Relaxed structures: Ga3Al3PSb5

One point defect at a time was put into Ga3Al3PSb5: Al vacancy (site 1 of 3); Al vacancy (site 2 of 3); Ga vacancy (site 2 of 3). The perfect cell has 36 atoms. Its lattice was held, and the atoms relaxed.

Ga3Al3PSb5 (P3m1), relaxed in LDA (VASP):
{"group": "P3m1", "cell": {"a": 4.228, "c": 20.754}, "sites": [["Al", "1a", 0, 0, 0.0125], ["Al", "1a", 0, 0, 0.4972], ["Al", "1c", "2/3", "1/3", 0.8395], ["Ga", "1b", "1/3", "2/3", 0.156], ["Ga", "1b", "1/3", "2/3", 0.6684], ["Ga", "1c", "2/3", "1/3", 0.3258], ["P", "1b", "1/3", "2/3", 0.0425], ["Sb", "1a", 0, 0, 0.3695], ["Sb", "1a", 0, 0, 0.8848], ["Sb", "1b", "1/3", "2/3", 0.5423], ["Sb", "1c", "2/3", "1/3", 0.1999], ["Sb", "1c", "2/3", "1/3", 0.7119]]}

A neutral Al vacancy (site 1 of 3) in Ga3Al3PSb5 (P3m1), 36-atom cell, spin-polarized, relaxed in LDA (VASP):
{"group": "P31m", "cell": {"a": 7.324, "c": 20.754}, "sites": [["Al", "1a", 0, 0, 0.4983], ["Al", "2b", "1/3", "2/3", 0.0114], ["Al", "2b", "1/3", "2/3", 0.4965], ["Al", "3c", 0, 0.6955, 0.8474], ["Ga", "3c", 0, 0.331, 0.1454], ["Ga", "3c", 0, 0.3354, 0.6717], ["Ga", "3c", 0, 0.6677, 0.3216], ["P", "3c", 0, 0.3575, 0.035], ["Sb", "1a", 0, 0, 0.3687], ["Sb", "1a", 0, 0, 0.9226], ["Sb", "2b", "1/3", "2/3", 0.3673], ["Sb", "2b", "1/3", "2/3", 0.8824], ["Sb", "3c", 0, 0.3351, 0.544], ["Sb", "3c", 0, 0.6675, 0.1948], ["Sb", "3c", 0, 0.6714, 0.7176]]}

A neutral Al vacancy (site 1 of 3) in Ga3Al3PSb5 (P3m1), 36-atom cell, spin-polarized, relaxed in PBE+D4 (CP2K):
{"group": "P31m", "cell": {"a": 7.383, "c": 20.917}, "sites": [["Al", "1a", 0, 0, 0.4986], ["Al", "2b", "1/3", "2/3", 0.0107], ["Al", "2b", "1/3", "2/3", 0.4965], ["Al", "3c", 0, 0.694, 0.847], ["Ga", "3c", 0, 0.3328, 0.1459], ["Ga", "3c", 0, 0.34, 0.6713], ["Ga", "3c", 0, 0.6672, 0.3225], ["P", "3c", 0, 0.3602, 0.035], ["Sb", "1a", 0, 0, 0.3699], ["Sb", "1a", 0, 0, 0.9197], ["Sb", "2b", "1/3", "2/3", 0.3685], ["Sb", "2b", "1/3", "2/3", 0.8819], ["Sb", "3c", 0, 0.3353, 0.543], ["Sb", "3c", 0, 0.6686, 0.1956], ["Sb", "3c", 0, 0.6743, 0.7178]]}

A neutral Al vacancy (site 2 of 3) in Ga3Al3PSb5 (P3m1), 36-atom cell, relaxed in LDA (VASP):
{"group": "P31m", "cell": {"a": 7.324, "c": 20.754}, "sites": [["Al", "1a", 0, 0, 0.0119], ["Al", "2b", "1/3", "2/3", 0.0122], ["Al", "2b", "1/3", "2/3", 0.5019], ["Al", "3c", 0, 0.6655, 0.8363], ["Ga", "3c", 0, 0.3318, 0.6611], ["Ga", "3c", 0, 0.3337, 0.158], ["Ga", "3c", 0, 0.679, 0.3313], ["P", "3c", 0, 0.3338, 0.0435], ["Sb", "1a", 0, 0, 0.3889], ["Sb", "1a", 0, 0, 0.8825], ["Sb", "2b", "1/3", "2/3", 0.3725], ["Sb", "2b", "1/3", "2/3", 0.8834], ["Sb", "3c", 0, 0.283, 0.5349], ["Sb", "3c", 0, 0.6665, 0.7075], ["Sb", "3c", 0, 0.6683, 0.2038]]}

A neutral Al vacancy (site 2 of 3) in Ga3Al3PSb5 (P3m1), 36-atom cell, relaxed in PBE+D4 (CP2K):
{"group": "P31m", "cell": {"a": 7.383, "c": 20.917}, "sites": [["Al", "1a", 0, 0, 0.011], ["Al", "2b", "1/3", "2/3", 0.0112], ["Al", "2b", "1/3", "2/3", 0.5019], ["Al", "3c", 0, 0.6656, 0.8369], ["Ga", "3c", 0, 0.3328, 0.662], ["Ga", "3c", 0, 0.3332, 0.1564], ["Ga", "3c", 0, 0.6828, 0.3318], ["P", "3c", 0, 0.3339, 0.0416], ["Sb", "1a", 0, 0, 0.3924], ["Sb", "1a", 0, 0, 0.8823], ["Sb", "2b", "1/3", "2/3", 0.3731], ["Sb", "2b", "1/3", "2/3", 0.883], ["Sb", "3c", 0, 0.2874, 0.535], ["Sb", "3c", 0, 0.6672, 0.709], ["Sb", "3c", 0, 0.6682, 0.2035]]}

A neutral Ga vacancy (site 2 of 3) in Ga3Al3PSb5 (P3m1), 36-atom cell, relaxed in LDA (VASP):
{"group": "P31m", "cell": {"a": 7.324, "c": 20.754}, "sites": [["Al", "1a", 0, 0, 0.839], ["Al", "2b", "1/3", "2/3", 0.8393], ["Al", "3c", 0, 0.3307, 0.4902], ["Al", "3c", 0, 0.3331, 0.0155], ["Ga", "2b", "1/3", "2/3", 0.33], ["Ga", "3c", 0, 0.6653, 0.665], ["Ga", "3c", 0, 0.6782, 0.1613], ["P", "3c", 0, 0.6691, 0.0463], ["Sb", "1a", 0, 0, 0.2198], ["Sb", "1a", 0, 0, 0.7095], ["Sb", "2b", "1/3", "2/3", 0.203], ["Sb", "2b", "1/3", "2/3", 0.7104], ["Sb", "3c", 0, 0.2858, 0.3614], ["Sb", "3c", 0, 0.3335, 0.8859], ["Sb", "3c", 0, 0.6657, 0.5379]]}

A neutral Ga vacancy (site 2 of 3) in Ga3Al3PSb5 (P3m1), 36-atom cell, relaxed in PBE+D4 (CP2K):
{"group": "P31m", "cell": {"a": 7.383, "c": 20.917}, "sites": [["Al", "1a", 0, 0, 0.839], ["Al", "2b", "1/3", "2/3", 0.8393], ["Al", "3c", 0, 0.3308, 0.4903], ["Al", "3c", 0, 0.333, 0.0146], ["Ga", "2b", "1/3", "2/3", 0.3317], ["Ga", "3c", 0, 0.6658, 0.6651], ["Ga", "3c", 0, 0.6759, 0.1612], ["P", "3c", 0, 0.6686, 0.0451], ["Sb", "1a", 0, 0, 0.2189], ["Sb", "1a", 0, 0, 0.7104], ["Sb", "2b", "1/3", "2/3", 0.2039], ["Sb", "2b", "1/3", "2/3", 0.7112], ["Sb", "3c", 0, 0.283, 0.3625], ["Sb", "3c", 0, 0.3334, 0.8852], ["Sb", "3c", 0, 0.6656, 0.5371]]}
